Relaxed structures: TaNb2N3

In TaNb2N3 at 7.5 GPa, every Nb atom was replaced by Mo or W. Each began in the structure of TaNb2N3, and the atoms and the lattice relaxed at 7.5 GPa within its symmetry.

TaMo2N3 (C2/m), at 7.5 GPa, relaxed in PBE (VASP):
{"group": "C2/m", "cell": {"a": 5.439, "b": 9.221, "c": 5.192, "beta": 109.27}, "sites": [["Mo", "2a", 0, 0, 0], ["Mo", "2d", 0, 0.5, 0.5], ["Mo", "4g", 0, 0.36, 0], ["N", "4i", 0.2248, 0, 0.7223], ["N", "8j", 0.2341, 0.1737, 0.2328], ["Ta", "4h", 0, 0.1832, 0.5]]}

TaW2N3 (C2/m), at 7.5 GPa, relaxed in PBE (VASP):
{"group": "C2/m", "cell": {"a": 5.407, "b": 9.352, "c": 5.183, "beta": 108.72}, "sites": [["N", "4i", 0.2162, 0, 0.7155], ["N", "8j", 0.2261, 0.1746, 0.2202], ["Ta", "4h", 0, 0.189, 0.5], ["W", "2a", 0, 0, 0], ["W", "2d", 0, 0.5, 0.5], ["W", "4g", 0, 0.3615, 0]]}
